Relaxed structures: ZnPS3

In a sheet of ZnPS3, one Zn atom in 6 was replaced by Ag or Cd. All runs used one cell of 30 atoms, in which the atoms and the in-plane lattice relaxed.

A sheet of ZnPS3, relaxed in PBEsol:
30
Lattice="8.8753 -5.1737 0 0.3784 10.4091 0 0 0 17.1942" pbc="T T F"
S 4.699 -0.098 6.549
S 1.866 5.097 6.549
S 7.909 5.117 6.549
S 7.817 -2.02 7.104
S 4.985 3.174 7.104
S 2.152 8.369 7.104
S 1.899 1.779 7.213
S 7.942 1.8 7.213
S 5.11 6.994 7.213
P 6.761 -3.705 7.507
P 3.929 1.489 7.507
P 1.096 6.683 7.507
Zn 0.624 -0.193 7.818
Zn 6.667 -0.172 7.818
Zn 3.835 5.022 7.818
Zn 1.387 2.674 9.376
Zn 7.43 2.695 9.376
Zn 4.597 7.889 9.376
P 4.126 1.013 9.687
P 1.293 6.207 9.687
P 7.336 6.228 9.687
S 0.112 0.703 9.981
S 6.155 0.723 9.981
S 3.323 5.917 9.981
S 3.069 -0.672 10.091
S 0.237 4.522 10.091
S 6.28 4.543 10.091
S 6.188 -2.594 10.645
S 3.355 2.6 10.645
S 0.523 7.794 10.645

A sheet of ZnPS3, relaxed in r2SCAN:
30
Lattice="9.0191 -5.2272 0 0.3892 10.5246 0 0 0 17.1942" pbc="T T F"
S 4.783 -0.041 6.527
S 1.907 5.21 6.527
S 8.049 5.233 6.527
S 7.885 -2.035 7.107
S 5.009 3.216 7.107
S 2.132 8.467 7.107
S 1.96 1.773 7.218
S 8.102 1.797 7.218
S 5.226 7.047 7.218
P 6.866 -3.736 7.505
P 3.989 1.514 7.505
P 1.112 6.765 7.505
Zn 0.614 -0.183 7.808
Zn 6.756 -0.159 7.808
Zn 3.879 5.091 7.808
Zn 1.432 2.693 9.386
Zn 7.574 2.716 9.386
Zn 4.697 7.967 9.386
P 4.199 1.019 9.689
P 1.322 6.27 9.689
P 7.464 6.293 9.689
S 0.085 0.737 9.977
S 6.228 0.76 9.977
S 3.351 6.011 9.977
S 3.179 -0.683 10.087
S 0.302 4.568 10.087
S 6.445 4.591 10.087
S 6.281 -2.676 10.667
S 3.404 2.574 10.667
S 0.528 7.825 10.667

Ag substituting for Zn in a sheet of ZnPS3, 1 in 6, relaxed in PBEsol:
30
Lattice="8.8108 -5.1687 0 0.3996 10.4395 0 0 0 17.1942" pbc="T T F"
S 4.789 -0.205 6.512
S 7.917 5.135 6.582
S 2.032 5.014 6.843
S 1.939 1.504 6.913
S 4.942 3.126 6.931
S 2.188 8.32 7.146
S 7.793 -2.026 7.155
S 7.951 1.764 7.223
S 5.088 6.94 7.274
P 3.953 1.413 7.358
P 6.716 -3.74 7.541
P 1.159 6.65 7.629
Zn 0.652 -0.269 7.941
Zn 6.678 -0.161 7.882
Zn 4.081 4.854 8.286
Ag 1.225 3.066 8.703
Zn 7.332 2.722 9.334
Zn 4.559 7.984 9.372
P 4.051 1.102 9.564
P 7.301 6.245 9.711
P 1.26 6.32 9.833
S 0.071 0.688 10.027
S 6.068 0.789 9.985
S 6.119 4.567 9.97
S 3.014 -0.575 10.05
S 3.274 6.121 10.229
S 3.253 2.777 10.319
S 0.222 4.641 10.259
S 6.118 -2.608 10.663
S 0.433 7.949 10.677

Ag substituting for Zn in a sheet of ZnPS3, 1 in 6, relaxed in r2SCAN:
30
Lattice="8.9621 -5.2233 0 0.4209 10.5746 0 0 0 17.1942" pbc="T T F"
S 4.898 -0.098 6.487
S 8.067 5.289 6.534
S 1.988 5.146 6.763
S 2.009 1.526 6.918
S 4.975 3.195 6.981
S 2.164 8.436 7.127
S 7.882 -2.034 7.186
S 8.097 1.799 7.264
S 5.233 7.061 7.271
P 4.015 1.458 7.384
P 6.837 -3.769 7.549
P 1.153 6.766 7.616
Zn 0.636 -0.247 7.892
Zn 6.778 -0.137 7.883
Zn 4.04 5.023 8.098
Ag 1.274 3.085 8.727
Zn 7.491 2.749 9.411
Zn 4.714 8.062 9.42
P 4.124 1.092 9.593
P 7.459 6.295 9.718
P 1.318 6.387 9.818
S 3.135 -0.62 10.039
S 0.06 0.684 10.002
S 6.149 0.817 9.993
S 6.305 4.628 9.991
S 3.345 6.167 10.142
S 0.307 4.709 10.275
S 3.298 2.703 10.41
S 6.255 -2.708 10.696
S 0.488 7.971 10.721

Cd substituting for Zn in a sheet of ZnPS3, 1 in 6, relaxed in PBEsol:
30
Lattice="8.8652 -5.1944 0 0.3641 10.427 0 0 0 17.1942" pbc="T T F"
S 4.806 -0.237 6.465
S 7.895 5.075 6.556
S 1.954 1.472 6.824
S 4.94 3.11 6.899
S 2.013 4.945 6.968
S 7.782 -2.062 7.084
S 2.178 8.266 7.183
P 3.956 1.387 7.291
S 8.004 1.725 7.252
S 5.054 6.835 7.274
P 6.717 -3.779 7.497
P 1.142 6.609 7.709
Zn 0.651 -0.281 7.844
Zn 6.675 -0.183 7.82
Zn 4.113 4.701 8.455
Cd 1.099 3.037 8.778
Zn 4.518 7.966 9.33
Zn 7.4 2.686 9.373
P 4.094 1.094 9.506
P 7.306 6.251 9.664
S 0.087 0.757 9.934
S 6.102 0.751 9.934
P 1.239 6.347 9.927
S 3.035 -0.552 10.033
S 6.189 4.545 10.011
S 3.345 2.798 10.277
S 3.265 6.152 10.298
S 0.178 4.717 10.44
S 6.157 -2.591 10.606
S 0.458 8.038 10.68
